Relaxed structures: ScTi2N2

In ScTi2N2, every Ti atom was replaced by V, Zr or Hf. Each began in the structure of ScTi2N2, and the atoms and the lattice relaxed within its symmetry.

ScV2N2 (Immm), relaxed in PBEsol:
{"group": "Immm", "cell": {"a": 2.99, "b": 3.868, "c": 9.654}, "sites": [["N", "4j", 0, 0.5, 0.3354], ["Sc", "2a", 0, 0, 0], ["V", "4i", 0, 0, 0.3035]]}

ScZr2N2 (Immm), relaxed in PBEsol:
{"group": "Immm", "cell": {"a": 3.241, "b": 4.504, "c": 9.686}, "sites": [["N", "4j", 0, 0.5, 0.3367], ["Sc", "2a", 0, 0, 0], ["Zr", "4i", 0, 0, 0.3199]]}

ScHf2N2 (Immm), relaxed in PBEsol:
{"group": "Immm", "cell": {"a": 3.221, "b": 4.435, "c": 9.621}, "sites": [["Hf", "4i", 0, 0, 0.3211], ["N", "4j", 0, 0.5, 0.3336], ["Sc", "2a", 0, 0, 0]]}

ScHf2N2 (Immm), held on the lattice of ScTi2N2, relaxed in r2SCAN:
{"group": "Immm", "cell": {"a": 3.113, "b": 4.126, "c": 9.6}, "sites": [["Hf", "4i", 0, 0, 0.3258], ["N", "4j", 0, 0.5, 0.3363], ["Sc", "2a", 0, 0, 0]]}

ScHf2N2 (Immm), held on the lattice of ScTi2N2, relaxed in PBEsol:
{"group": "Immm", "cell": {"a": 3.092, "b": 4.106, "c": 9.513}, "sites": [["Hf", "4i", 0, 0, 0.326], ["N", "4j", 0, 0.5, 0.3367], ["Sc", "2a", 0, 0, 0]]}
